Crystal record: AuScSe2 (I41/amd)

This crystal was modelled from AgBiSe2 (P4/mmm) by replacing Bi by Sc, then relaxing it anew from a structure of space group I41/amd, then replacing Ag by Au.

The geometry is from PBE (Quantum ESPRESSO, 50 Ry cutoff) under symmetry constraints. Values from the machine-learned potential PET-MAD-S 1.6 follow a separate relaxation.

Computing times, on virtual CPUs of a shared server
Method | k-points | One run
PBE (Quantum ESPRESSO) | 9×9×9 | 4.2 min on 8 CPUs
PET-MAD-S 1.6 | n/a | under 1 s on 1 CPU
One run is the wall time to compute the 8-atom cell from scratch, at fixed geometry with those k-points, plus any analysis of its bands, orbitals and charges, which differs between methods.

A machine-learned potential finds that this structure, once disturbed, distorts and gains at least 95 meV per atom. The density of states is a broadened average over interpolated bands, and can be 20% or more from the value at the Fermi level itself.

The crystal is tetragonal, I41/amd (No. 141, origin choice 1), with a = 5.413 Å, c = 12.426 Å. Its sites are Se 8e (0, 0, 0.2224); Au 4b (0, 0, 1/2); Sc 4a (0, 0, 0).

Property | Method and value
Formation energy (eV/atom) | PBE gives −0.888, PET-MAD-S 1.6 gives −1.064
Volume per atom (Å³) | PBE gives 22.75, PET-MAD-S 1.6 gives 22.43
Density of states at E_F (states/eV per atom) | PBE gives 0.26

It has no band gap in PBE.

At 0 K, PET-MAD-S 1.6 finds it unstable, with imaginary vibration at the zone centre (down to 46i cm⁻¹).